Relaxed structures: W2STe3

The amount of Sb in W2STe3 was varied, by putting it in place of one W atom (site 2 of 4) in cells of 24 and 12 atoms. In each cell the atoms and the lattice relaxed.

W2STe3 (Pm), relaxed in optB88-vdW (CP2K):
{"group": "Pm", "cell": {"a": 6.202, "b": 3.478, "c": 14.489, "beta": 95.08}, "sites": [["S", "1a", 0.2433, 0, 0.5776], ["S", "1b", 0.0877, 0.5, 0.8671], ["Te", "1a", 0.3012, 0, 0.1343], ["Te", "1a", 0.5902, 0, 0.8758], ["Te", "1a", 0.8634, 0, 0.3554], ["Te", "1b", 0.3656, 0.5, 0.3896], ["Te", "1b", 0.7545, 0.5, 0.6466], ["Te", "1b", 0.7861, 0.5, 0.0901], ["W", "1a", 0.0131, 0, 0.9774], ["W", "1a", 0.6249, 0, 0.5062], ["W", "1b", 0.0014, 0.5, 0.4957], ["W", "1b", 0.3686, 0.5, 0.9937]]}

Sb substituting for W (site 2 of 4) in W2STe3 (Pm), 12.5% Sb, relaxed in r2SCAN+D3(BJ) (VASP):
24
Lattice="0 -6.921 0 6.1599 -3.4605 0.1261 0.2988 3.4605 14.2788" pbc="T T T"
W 2.197 -4.958 0.162
W 2.197 -1.963 0.162
W 6.075 -6.921 0.339
Sb 0.012 0 0.576
Te 3.538 -6.921 1.726
S 0.588 -4.924 2.007
Te 3.475 -3.461 2.002
S 0.588 -1.997 2.007
Te 4.745 -5.193 5.156
Te 4.745 -1.728 5.156
S 1.665 -3.461 6.065
S 1.666 0 6.066
W 4.072 -6.921 7.127
W 4.068 -3.461 7.123
W 0.247 -5.19 7.196
W 0.247 -1.731 7.196
Te 2.589 -5.191 8.744
Te 2.589 -1.73 8.744
Te 5.698 -6.921 9.285
Te 5.682 -3.461 9.277
Te 1.798 0 12.31
Te 2.531 -3.461 12.385
Te 4.896 -5.227 12.975
Te 4.896 -1.694 12.975

Sb substituting for W (site 2 of 4) in W2STe3 (Pm), 12.5% Sb, relaxed in rev-vdW-DF2 (VASP):
24
Lattice="0 -6.9391 0 6.1695 -3.4695 0.1423 0.3374 3.4695 14.2515" pbc="T T T"
W 2.227 -4.949 0.168
W 2.227 -1.99 0.168
W 6.094 -6.939 0.348
Sb 0.033 0 0.558
Te 3.554 -6.939 1.73
S 0.624 -4.905 2.026
Te 3.502 -3.47 2.047
S 0.624 -2.034 2.026
Te 4.767 -5.208 5.133
Te 4.767 -1.731 5.133
S 1.68 -3.47 6.061
S 1.681 0 6.062
W 4.084 -6.939 7.119
W 4.081 -3.47 7.115
W 0.251 -5.203 7.187
W 0.251 -1.736 7.187
Te 2.596 -5.203 8.751
Te 2.596 -1.736 8.751
Te 5.701 -6.939 9.31
Te 5.687 -3.47 9.302
Te 1.851 0 12.254
Te 2.509 -3.47 12.364
Te 4.956 -5.242 12.932
Te 4.956 -1.697 12.932

Sb substituting for W (site 2 of 4) in W2STe3 (Pm), 25% Sb, relaxed in r2SCAN+D3(BJ) (VASP):
12
Lattice="0 -3.4379 0 -6.2171 0 -0.0673 -0.1727 0 -14.2443" pbc="T T T"
W -4.149 -1.719 -14.173
Sb -0.198 0 -13.704
Te -2.882 0 -12.49
S -5.572 -1.719 -12.028
Te -1.737 -1.719 -9.249
S -4.835 0 -8.323
W -2.397 0 -7.272
W -6.251 -1.719 -7.178
Te -3.888 -1.719 -5.654
Te -0.74 0 -5.14
Te -4.208 0 -2.104
Te -1.639 -1.719 -1.507

Sb substituting for W (site 2 of 4) in W2STe3 (Pm), 25% Sb, relaxed in rev-vdW-DF2 (VASP):
12
Lattice="0 -3.4416 0 -6.2285 0 -0.0919 -0.2302 0 -14.1765" pbc="T T T"
W -4.241 -1.721 -14.132
Sb -0.259 0 -13.625
Te -2.969 0 -12.411
S -5.525 -1.721 -11.919
Te -1.743 -1.721 -9.254
S -4.85 0 -8.314
W -2.423 0 -7.262
W -6.28 -1.721 -7.175
Te -3.92 -1.721 -5.629
Te -0.776 0 -5.095
Te -4.304 0 -2.144
Te -1.672 -1.721 -1.542

Sb substituting for W (site 2 of 4) in W2STe3 (Pm), 25% Sb, relaxed in optB88-vdW (CP2K):
12
Lattice="0 -3.5418 0 -6.314 0 -0.1003 -0.2492 0 -14.4079" pbc="T T T"
W -4.374 -1.771 -14.349
Sb -0.349 0 -13.872
Te -3.095 0 -12.623
S -5.659 -1.771 -12.157
Te -1.747 -1.771 -9.373
S -4.906 0 -8.433
W -2.404 0 -7.381
W -6.323 -1.771 -7.306
Te -3.91 -1.771 -5.756
Te -0.727 0 -5.215
Te -4.379 0 -2.135
Te -1.733 -1.771 -1.553
